Relaxed structures: Ga4AlPAs4

One point defect at a time was put into Ga4AlPAs4: Ga vacancy (site 1 of 4); Al-on-Ga antisite (site 2 of 4); Ga vacancy (site 4 of 4). The perfect cell has 30 atoms. Its lattice was held, and the atoms relaxed.

A neutral Ga vacancy (site 1 of 4) in Ga4AlPAs4 (Cm), 30-atom cell, relaxed in PBEsol:
29
Lattice="8.0264 -3.8041 0 4.5838 7.6081 0 -4.5891 -1.3844 8.4675" pbc="T T T"
Al 0.074 0.01 0.021
Al 5.799 3.836 0.021
Al 6.774 -0.032 0.069
As 9.138 0.681 0.405
As 2.456 0.511 0.53
As 8.061 4.736 0.53
Ga 2.295 2.704 1.66
Ga 9.139 2.821 1.66
As 5.434 -0.436 2.134
As -1.135 -0.349 2.15
As 4.592 3.467 2.15
Ga 6.793 -2.056 3.429
Ga 5.67 1.665 3.429
As 2.459 -1.333 3.548
Ga 4.66 5.556 3.466
As 1.135 2.424 3.806
As 8.017 2.412 3.806
Ga 3.453 -3.031 5.03
Ga 2.348 0.631 5.03
Ga 1.231 4.522 5.084
P 5.712 -2.439 5.515
P 4.558 1.387 5.515
P 3.481 5.2 5.514
Ga 5.679 -0.362 6.704
Ga -1.194 -0.36 6.775
Ga 4.537 3.443 6.775
As 2.294 -3.456 7.169
As 1.148 0.344 7.169
As -0.012 4.147 7.184

A neutral Al-on-Ga antisite (site 2 of 4) in Ga4AlPAs4 (Cm), 30-atom cell, relaxed in PBEsol:
30
Lattice="8.0264 -3.8041 0 4.5838 7.6081 0 -4.5891 -1.3844 8.4675" pbc="T T T"
Al 6.857 -0.009 0.005
Al 5.708 3.799 0.005
Al 12.591 3.798 0.005
As 2.294 0.692 0.386
As 9.171 0.692 0.388
As 8.023 4.495 0.388
Ga 3.435 -1.04 1.68
Ga 2.286 2.766 1.68
Ga 9.171 2.766 1.682
As -1.146 -0.346 2.156
As 5.729 -0.348 2.156
As 4.581 3.458 2.156
Ga 6.856 -2.083 3.459
Al 5.707 1.722 3.46
Ga 4.56 5.527 3.459
As 2.303 -1.381 3.82
As 1.155 2.424 3.82
As 8.036 2.424 3.821
Ga 3.507 -3.092 5.083
Ga 2.354 0.71 5.086
Ga 1.212 4.516 5.083
P 5.734 -2.42 5.511
P 4.582 1.382 5.516
P 3.44 5.187 5.511
Ga -1.171 -0.353 6.702
Ga 5.709 -0.354 6.707
Ga 4.561 3.452 6.707
As 2.281 -3.463 7.175
As 1.13 0.341 7.178
As -0.014 4.147 7.175

A neutral Ga vacancy (site 4 of 4) in Ga4AlPAs4 (Cm), 30-atom cell, relaxed in PBEsol:
29
Lattice="8.0264 -3.8041 0 4.5838 7.6081 0 -4.5891 -1.3844 8.4675" pbc="T T T"
Al 5.831 3.834 0.024
As 8.203 4.55 0.124
As 2.27 0.7 0.384
As 9.157 0.672 0.384
Ga 3.421 -1.116 1.621
Ga 9.112 2.822 1.621
Ga 2.308 2.771 1.695
As 5.707 -0.347 2.148
As 3.416 7.249 2.148
As 4.626 3.471 2.171
Ga 6.841 -2.086 3.459
Ga 5.697 1.713 3.539
Ga 4.547 5.527 3.539
As 2.319 -1.389 3.814
As 1.166 2.427 3.843
As 8.043 2.44 3.814
Ga 2.427 0.734 5.119
Ga 1.281 4.535 5.119
Ga 3.449 -3.11 5.17
P 5.71 -2.428 5.516
P 4.626 1.445 5.609
P 3.506 5.159 5.609
Ga -1.17 -0.359 6.693
Ga 5.705 -0.348 6.693
As 1.969 -3.556 7.11
As 1.143 0.355 7.191
As 0.001 4.14 7.191
Al 2.24 -1.473 8.42
Al 7.931 2.466 8.42
